Crystal record: Cu3AgHf2S4Se2 (P1)

Cu3AgHf2S4Se2 was built from Ag2SnS2Se (Cmc21) by replacing 75% of the Ag by Cu in an ordered pattern, then replacing Sn by Hf.

Method
The geometry is from r2SCAN (VASP, 500 eV cutoff). Single-point runs followed with the hybrid HSE06 (VASP). Values from PBEsol (VASP) follow a separate relaxation.

Computing times, on virtual CPUs of a shared AMD EPYC server
Method | k-points | One run
r2SCAN (VASP) | 6×6×5 | not given
r2SCAN (GPAW) | 6×6×5 | 12 min on 8 CPUs
PBEsol (VASP) | 6×6×5 | not given
TASK (GPAW) | 6×6×5 | 6 min on 8 CPUs
LC-ωPBE (VASP) | 3×3×3 | not given
HSE06 (VASP) | 3×3×3 | not given
One run is the wall time to compute the 12-atom cell from scratch, at fixed geometry with those k-points, plus any analysis of its bands, orbitals and charges, which differs between methods.

The formation energy's elemental references include the S8 molecule.

Structure
The crystal is triclinic (P1). Its primitive cell in extended XYZ format, in Å:
12
Lattice="5.7104 -3.4203 -0.0279 5.7257 3.4467 -0.0422 -0.0399 -0.0133 6.6238" pbc="T T T"
S 1.932 1.069 2.571
S 9.554 -0.966 5.53
S 9.465 1.072 2.249
S 7.652 2.217 5.527
Se 5.543 -1.216 5.602
Se 5.709 1.292 2.306
Ag 2.138 1.055 0.081
Cu 9.331 -0.981 3.266
Cu 9.306 1.047 -0.011
Cu 2.132 -1.11 3.3
Hf 5.651 -1.179 3.049
Hf 5.686 1.224 6.355

Stability
At 0 K, the machine-learned potential PET-OMat-S finds no imaginary vibration at the zone centre.

Properties
Band gap (eV): r2SCAN gives 0.97, HSE06 gives 1.70, PBEsol gives 0.70
Formation energy (eV/atom): r2SCAN gives −0.843, PBEsol gives −0.683
Volume per atom (Å³): r2SCAN gives 21.67, PBEsol gives 20.89
Harmonic-mean electron mass (m_e): r2SCAN gives 1.088, PBEsol gives 1.050

In r2SCAN the gap is indirect; the valence edge is mainly Cu d and S p; the conduction edge is mainly Hf d. LC-ωPBE typically makes a semiconductor's gap 4.5 eV too wide. The hybrid LC-ωPBE in the program VASP disagrees on the band gap, giving 6.28 eV.